Relaxed structures: Ba2BiTaO6

Biaxial strain was applied to Ba2BiTaO6 in the (001) plane. Positive strain is tensile. Indices refer to the conventional cell of the ordered crystal (C2/m). The atoms and the rest of the lattice relaxed, so that the only stress is the imposed one.

Ba2BiTaO6 (C2/m), -1% biaxial strain in the (001) plane, relaxed in PBEsol (Quantum ESPRESSO):
{"group": "C2/m", "cell": {"a": 10.293, "b": 5.949, "c": 6.106, "beta": 124.63}, "sites": [["Ba", "4i", 0.2469, 0, 0.2408], ["Bi", "2c", 0, 0, 0.5], ["O", "4i", 0.2276, 0.5, 0.2975], ["O", "8j", 0.0404, 0.2655, 0.8145], ["Ta", "2b", 0, 0.5, 0]]}

Ba2BiTaO6 (C2/m), -0.5% biaxial strain in the (001) plane, relaxed in PBEsol (Quantum ESPRESSO):
{"group": "C2/m", "cell": {"a": 10.345, "b": 5.979, "c": 6.097, "beta": 124.93}, "sites": [["Ba", "4i", 0.2477, 0, 0.2416], ["Bi", "2c", 0, 0, 0.5], ["O", "4i", 0.2279, 0.5, 0.2977], ["O", "8j", 0.0395, 0.2665, 0.8131], ["Ta", "2b", 0, 0.5, 0]]}

Ba2BiTaO6 (C2/m), +0.5% biaxial strain in the (001) plane, relaxed in PBEsol (Quantum ESPRESSO):
{"group": "C2/m", "cell": {"a": 10.449, "b": 6.039, "c": 6.08, "beta": 125.5}, "sites": [["Ba", "4i", 0.2494, 0, 0.2432], ["Bi", "2c", 0, 0, 0.5], ["O", "4i", 0.2285, 0.5, 0.298], ["O", "8j", 0.0375, 0.2684, 0.8103], ["Ta", "2b", 0, 0.5, 0]]}

Ba2BiTaO6 (C2/m), +1% biaxial strain in the (001) plane, relaxed in PBEsol (Quantum ESPRESSO):
{"group": "C2/m", "cell": {"a": 10.421, "b": 6.069, "c": 6.072, "beta": 125.18}, "sites": [["Ba", "4i", 0.2496, 0.5, 0.7434], ["Bi", "2c", 0, 0, 0.5], ["O", "4i", 0.2288, 0.5, 0.1596], ["O", "8j", 0.0364, 0.2694, 0.264], ["Ta", "2b", 0, 0.5, 0]]}

Ba2BiTaO6 (C2/m), +1% biaxial strain in the (001) plane, other dimensions held, relaxed in PBEsol (Quantum ESPRESSO):
{"group": "C2/m", "cell": {"a": 10.501, "b": 6.069, "c": 6.109, "beta": 125.49}, "sites": [["Ba", "4i", 0.2493, 0, 0.243], ["Bi", "2c", 0, 0, 0.5], ["O", "4i", 0.2282, 0.5, 0.2963], ["O", "8j", 0.0367, 0.2688, 0.8099], ["Ta", "2b", 0, 0.5, 0]]}
